Relaxed structures: Fe2Pd6Au

Films of Fe2Pd6Au were cut with (001) or (010) faces. Each has the bulk's composition, and bare surfaces. Indices refer to the conventional cell of the ordered crystal (Fmmm). On the tetragonal axes of the simpler crystal in which Fe and Au aren't told apart, (001) is of the type {110} and (010) is of the type {001}. The in-plane lattice was held at the bulk's, and all atoms relaxed.

The (001) surface of Fe2Pd6Au (Fmmm), 11.7 Å film, spin-polarized, relaxed in r2SCAN:
18
Lattice="6.0516 -0.0067 0 -1.2695 3.7153 0 0 0 22.8011" pbc="T T F"
Pd 3.772 1.289 6.406
Pd 1.011 2.42 6.406
Fe 0 0 6.625
Pd 1.809 0.618 8.404
Pd 2.973 3.09 8.404
Au -0.635 1.858 8.491
Fe 0 0 10.463
Pd 3.669 1.254 10.458
Pd 1.113 2.455 10.458
Pd 1.748 0.597 12.343
Fe -0.635 1.858 12.338
Pd 3.034 3.111 12.343
Au 0 0 14.31
Pd 3.607 1.233 14.397
Pd 1.175 2.476 14.397
Fe -0.635 1.858 16.176
Pd 1.645 0.562 16.395
Pd 3.137 3.146 16.395

The (001) surface of Fe2Pd6Au (Fmmm), 11.7 Å film, spin-polarized, relaxed in PBEsol:
18
Lattice="6.0023 -0.0015 0 -1.2561 3.6758 0 0 0 22.8011" pbc="T T F"
Pd 3.697 1.263 6.477
Pd 1.049 2.411 6.477
Fe 0 0 6.674
Pd 1.796 0.614 8.455
Au -0.628 1.838 8.507
Pd 2.95 3.061 8.455
Fe 0 0 10.47
Pd 3.646 1.246 10.471
Pd 1.101 2.429 10.471
Pd 1.729 0.591 12.33
Fe -0.628 1.838 12.331
Pd 3.018 3.084 12.33
Au 0 0 14.294
Pd 3.579 1.223 14.347
Pd 1.168 2.452 14.347
Fe -0.628 1.838 16.127
Pd 1.677 0.573 16.324
Pd 3.069 3.101 16.324

The (010) surface of Fe2Pd6Au (Fmmm), 11.4 Å film, spin-polarized, relaxed in r2SCAN:
18
Lattice="3.9262 0 0 -1.9631 5.896 0 0 0 22.4607" pbc="T T F"
Pd 0 0 6.497
Pd 1.963 2.014 6.588
Pd 0 3.882 6.588
Au 1.963 0 8.375
Fe 0 1.963 8.353
Fe 1.963 3.933 8.353
Pd 1.963 2.015 10.203
Pd 0 3.881 10.203
Pd 0 0 10.275
Pd 1.963 0 12.186
Pd 0 2.015 12.258
Pd 1.963 3.881 12.258
Au 0 0 14.085
Fe 1.963 1.963 14.108
Fe 0 3.933 14.108
Pd 0 2.014 15.873
Pd 1.963 3.882 15.873
Pd 1.963 0 15.964

The (010) surface of Fe2Pd6Au (Fmmm), 11.4 Å film, spin-polarized, relaxed in PBEsol:
18
Lattice="3.8845 0 0 -1.9423 5.8279 0 0 0 22.4607" pbc="T T F"
Pd 0 0 6.526
Pd 1.942 1.99 6.607
Pd 0 3.838 6.607
Au 1.942 0 8.394
Fe 0 1.948 8.37
Fe 1.942 3.88 8.37
Pd 1.942 1.991 10.211
Pd 0 3.837 10.211
Pd 0 0 10.283
Pd 1.942 0 12.178
Pd 0 1.991 12.25
Pd 1.942 3.837 12.25
Au 0 0 14.067
Fe 1.942 1.948 14.09
Fe 0 3.88 14.09
Pd 1.942 0 15.935
Pd 0 1.99 15.853
Pd 1.942 3.838 15.853
